BaSrAg2As2 (P-3m1)

This crystal was built from BaSrAg2P2 (P-3m1) by replacing P by As.

Structure relaxed by r2SCAN in the program VASP. Also run on that structure: the hybrid HSE06 (VASP). Relaxed separately: PBEsol (VASP).

Computing times, on virtual CPUs of a shared Intel Xeon server
Method | k-points | One run
r2SCAN (VASP) | 9×9×4 | 4.8 min on 1 CPU
PBEsol (VASP) | 9×9×4 | 2.3 min on 1 CPU
TASK (VASP) | 9×9×4 | 4 min on 1 CPU
HSE06 (VASP) | 5×5×2 | 3.4 min on 16 CPUs
One run is the wall time to compute the 6-atom cell from scratch, at fixed geometry with those k-points, plus any analysis of its bands, orbitals and charges, which differs between methods.

The thermal expansion is from quasi-harmonic theory to first order, for the perfect crystal. Against 74 measured crystals, r2SCAN's mean coefficient was typically 10% off, and one time in ten 30% or more. PBEsol's was no worse, at 9% and 21%. The phonons were computed in supercells, with k-meshes of their own. The learned potential's expansion is only a rough guide: typically 10% off PBEsol's, and at times a third or more. Against 8 measured crystals, r2SCAN and PBEsol were typically about a fifth too low across the c axis, and a tenth off along it. The c axis is each cell's own axis of highest symmetry.

Property | r2SCAN | HSE06 | PBEsol
Band gap (eV) | 0.22 | 0.52 | 0.00
Formation energy (eV/atom) | −0.942 | n/a | −0.808
Volume per atom (Å³) | 26.33 | n/a | 25.36
Mean linear thermal expansion coefficient at 300 K (10⁻⁶/K) | 15.0 | n/a | 14.7
Thermal expansion coefficient across the c axis at 300 K (10⁻⁶/K) | 14.3 | n/a | 13.7

The r2SCAN gap is so narrow that the bands may be crossed or inverted.

At 0 K, r2SCAN finds no imaginary vibration at the zone centre.

The crystal is trigonal (P-3m1). Its primitive cell in POSCAR format:
BaSrAg2As2
1.0
4.5821 0 0
-2.291 3.9682 0
0 0 8.687
As Sr Ag Ba
2 1 2 1
Direct
0.3333 0.6667 0.7403
0.6667 0.3333 0.2597
0 0 0.5
0.3333 0.6667 0.2663
0.6667 0.3333 0.7337
0 0 0